Zn2CdHgS4 (P-42m)

This crystal was modelled from CdSe (F-43m) by replacing 75% of the Cd by Zn in an ordered pattern, then replacing 33.3% of the Zn by Hg in an ordered pattern, then replacing Se by S.

How was it computed?
We optimised the atoms and lattice with plane-wave PBE in Quantum ESPRESSO, keeping the symmetry. We then ran the hybrid HSE06@PBE (GPAW) on the result. For comparison we relaxed it with the machine-learned potential PET-OMat-S.

Computing times, on virtual CPUs of a shared server
Method | k-points | One run
PBE (Quantum ESPRESSO) | 4×4×4 | 2.6 min on 2 CPUs
HSE06@PBE (GPAW) | 2×2×2 | not given
PET-OMat-S | n/a | under 1 s on 1 CPU
One run is the wall time to compute the 8-atom cell from scratch, at fixed geometry with those k-points, plus any analysis of its bands, orbitals and charges, which differs between methods.

Spin-orbit coupling is left out of the properties listed below, though the crystal holds Hg. The formation energy's elemental references include the S8 molecule.

Where are the atoms?
{"space_group": "P-42m (No. 111)", "abc_angstrom": [5.656, 5.656, 5.776], "angles": [90, 90, 90], "sites": [["S", "4n", 0.2518, 0.2518, 0.2777], ["Hg", "1a", 0, 0, 0], ["Zn", "2f", 0, 0.5, 0.5], ["Cd", "1d", 0.5, 0.5, 0]]}

Zn has 4 S at 2.38 Å; Cd has 4 S at 2.55 Å; Hg has 4 S at 2.57 Å.

What does the calculation predict?
Method | Band gap (eV) | Formation energy (eV/atom) | Volume per atom (Å³) | Bulk modulus (GPa)
PBE | 0.85 | −0.583 | 23.10 | n/a
HSE06@PBE | 1.88 | n/a | n/a | n/a
PET-OMat-S | n/a | −0.585 | 23.18 | 59

In PBE the gap is direct; the valence edge is mainly S p; the conduction edge is mainly S s, Zn s and Hg s.

What is known of its stability?
At 0 K, PET-OMat-S finds no imaginary vibration in a supercell of 64 atoms.